Relaxed structures: Sc2Pt4ZnSi3

One point defect at a time was put into Sc2Pt4ZnSi3: Zn-on-Si antisite (8-fold site); Si-on-Pt antisite (site 2 of 3); Pt interstitial. The perfect cell has 30 atoms. Its lattice was held, and the atoms relaxed.

Sc2Pt4ZnSi3 (P-4m2), relaxed in r2SCAN:
{"group": "P-4m2", "cell": {"a": 3.948, "c": 10.495}, "sites": [["Pt", "1a", 0, 0, 0], ["Pt", "1b", 0.5, 0.5, 0], ["Pt", "2g", 0, 0.5, 0.6447], ["Sc", "2g", 0, 0.5, 0.2509], ["Si", "1d", 0, 0, 0.5], ["Si", "2g", 0, 0.5, 0.8618], ["Zn", "1c", 0.5, 0.5, 0.5]]}

Sc2Pt4ZnSi3 (P-4m2), relaxed in PBEsol:
{"group": "P-4m2", "cell": {"a": 3.898, "c": 10.611}, "sites": [["Pt", "1a", 0, 0, 0], ["Pt", "1b", 0.5, 0.5, 0], ["Pt", "2g", 0, 0.5, 0.6465], ["Sc", "2g", 0, 0.5, 0.2479], ["Si", "1d", 0, 0, 0.5], ["Si", "2g", 0, 0.5, 0.8607], ["Zn", "1c", 0.5, 0.5, 0.5]]}

A neutral Zn-on-Si antisite (8-fold site) in Sc2Pt4ZnSi3 (P-4m2), 30-atom cell, relaxed in r2SCAN:
{"group": "C222", "cell": {"a": 5.584, "b": 16.752, "c": 10.495}, "sites": [["Pt", "2a", 0, 0, 0], ["Pt", "2b", 0, 0.5, 0], ["Pt", "4g", 0, 0.1669, 0], ["Pt", "4g", 0, 0.3335, 0], ["Pt", "4k", 0.25, 0.25, 0.6446], ["Pt", "8l", 0.2347, 0.4127, 0.3515], ["Sc", "4k", 0.25, 0.25, 0.2507], ["Sc", "8l", 0.2424, 0.0822, 0.7484], ["Si", "4h", 0, 0.3313, 0.5], ["Si", "4k", 0.25, 0.25, 0.8619], ["Si", "8l", 0.2499, 0.0827, 0.1364], ["Zn", "2c", 0, 0.5, 0.5], ["Zn", "2d", 0, 0, 0.5], ["Zn", "4h", 0, 0.1638, 0.5]]}

A neutral Zn-on-Si antisite (8-fold site) in Sc2Pt4ZnSi3 (P-4m2), 30-atom cell, relaxed in PBEsol:
{"group": "C222", "cell": {"a": 5.512, "b": 16.537, "c": 10.611}, "sites": [["Pt", "2a", 0, 0, 0], ["Pt", "2b", 0, 0.5, 0], ["Pt", "4g", 0, 0.1668, 0], ["Pt", "4g", 0, 0.3334, 0], ["Pt", "4k", 0.25, 0.25, 0.646], ["Pt", "8l", 0.2336, 0.4123, 0.3502], ["Sc", "4k", 0.25, 0.25, 0.2454], ["Sc", "8l", 0.2417, 0.0825, 0.7518], ["Si", "4h", 0, 0.3312, 0.5], ["Si", "4k", 0.25, 0.25, 0.8609], ["Si", "8l", 0.2498, 0.4173, 0.1374], ["Zn", "2c", 0, 0.5, 0.5], ["Zn", "2d", 0, 0, 0.5], ["Zn", "4h", 0, 0.1638, 0.5]]}

A neutral Si-on-Pt antisite (site 2 of 3) in Sc2Pt4ZnSi3 (P-4m2), 30-atom cell, relaxed in r2SCAN:
{"group": "C222", "cell": {"a": 5.584, "b": 16.752, "c": 10.495}, "sites": [["Pt", "2a", 0, 0, 0], ["Pt", "4g", 0, 0.1659, 0], ["Pt", "4g", 0, 0.3373, 0], ["Pt", "4k", 0.25, 0.25, 0.6481], ["Pt", "8l", 0.248, 0.0839, 0.3568], ["Sc", "4k", 0.25, 0.25, 0.2478], ["Sc", "8l", 0.2459, 0.4185, 0.7534], ["Si", "2b", 0, 0.5, 0], ["Si", "2d", 0, 0, 0.5], ["Si", "4h", 0, 0.3328, 0.5], ["Si", "4k", 0.25, 0.25, 0.8656], ["Si", "8l", 0.2451, 0.0834, 0.1399], ["Zn", "2c", 0, 0.5, 0.5], ["Zn", "4h", 0, 0.1684, 0.5]]}

A neutral Si-on-Pt antisite (site 2 of 3) in Sc2Pt4ZnSi3 (P-4m2), 30-atom cell, relaxed in PBEsol:
{"group": "C222", "cell": {"a": 5.512, "b": 16.537, "c": 10.611}, "sites": [["Pt", "2a", 0, 0, 0], ["Pt", "4g", 0, 0.1658, 0], ["Pt", "4g", 0, 0.3374, 0], ["Pt", "4k", 0.25, 0.25, 0.6499], ["Pt", "8l", 0.247, 0.084, 0.3553], ["Sc", "4k", 0.25, 0.25, 0.2442], ["Sc", "8l", 0.2452, 0.4183, 0.7563], ["Si", "2b", 0, 0.5, 0], ["Si", "2d", 0, 0, 0.5], ["Si", "4h", 0, 0.3329, 0.5], ["Si", "4k", 0.25, 0.25, 0.8648], ["Si", "8l", 0.2447, 0.0835, 0.1412], ["Zn", "2c", 0, 0.5, 0.5], ["Zn", "4h", 0, 0.1688, 0.5]]}

A neutral Pt interstitial in Sc2Pt4ZnSi3 (P-4m2), 30-atom cell, relaxed in r2SCAN:
31
Lattice="3.9484 -3.9484 0 3.9484 7.8969 0 0 0 10.495" pbc="T T T"
Pt 0.086 0.015 0.092
Pt 3.989 3.934 0.092
Si 2.075 -0.033 1.407
Si 5.986 3.948 1.364
Si 2.001 3.982 1.407
Sc 4.037 -1.923 2.444
Sc 3.987 1.923 2.444
Sc 4.012 5.923 2.468
Pt 5.986 3.948 3.624
Pt 2.14 -0.087 3.669
Pt 5.884 0.087 3.669
Si 4.051 -3.609 4.77
Si 3.973 3.609 4.77
Zn 2.038 1.974 5.141
Si 4.012 0 5.277
Zn 6.191 2.005 5.297
Zn 5.782 5.892 5.297
Pt 3.985 -1.969 6.719
Pt 4.04 1.969 6.719
Pt 3.983 4.659 6.835
Pt 4.041 7.187 6.835
Sc 2.306 0.036 7.983
Sc 5.718 -0.036 7.983
Sc 5.986 3.948 8.252
Si 4.024 -2.008 9.036
Si 4 2.008 9.036
Si 4.012 5.923 8.954
Pt 2.009 -1.981 10.34
Pt 6.015 1.981 10.34
Pt 2.038 1.974 10.427
Pt 4.012 0 10.476

A neutral Pt interstitial in Sc2Pt4ZnSi3 (P-4m2), 30-atom cell, relaxed in PBEsol:
31
Lattice="3.8978 -3.8978 0 3.8978 7.7956 0 0 0 10.6106" pbc="T T T"
Pt 2.012 1.949 0.001
Pt 0.084 0.002 0.114
Pt 3.939 3.896 0.114
Si 2.075 -0.083 1.42
Si 5.846 0.083 1.42
Si 5.91 3.898 1.419
Sc 4.031 -2.028 2.386
Sc 3.89 2.028 2.386
Sc 3.961 5.847 2.492
Pt 2.415 -0.066 3.688
Pt 5.507 0.066 3.688
Pt 5.91 3.898 3.694
Si 0.236 0.281 4.74
Si 3.788 3.617 4.74
Zn 2.012 1.949 5.215
Zn 6.077 1.957 5.344
Zn 5.742 5.838 5.344
Si 3.961 0 5.549
Pt 3.952 -1.969 6.849
Pt 3.969 1.969 6.849
Pt 3.923 4.592 6.849
Pt 3.998 7.101 6.849
Sc 2.233 0.031 8.132
Sc 5.689 -0.031 8.132
Sc 5.91 3.898 8.337
Si 3.961 5.847 8.984
Si 3.984 -2.022 9.144
Si 3.938 2.022 9.144
Pt 1.973 -1.967 10.453
Pt 3.961 0 10.535
Pt 5.949 1.967 10.453
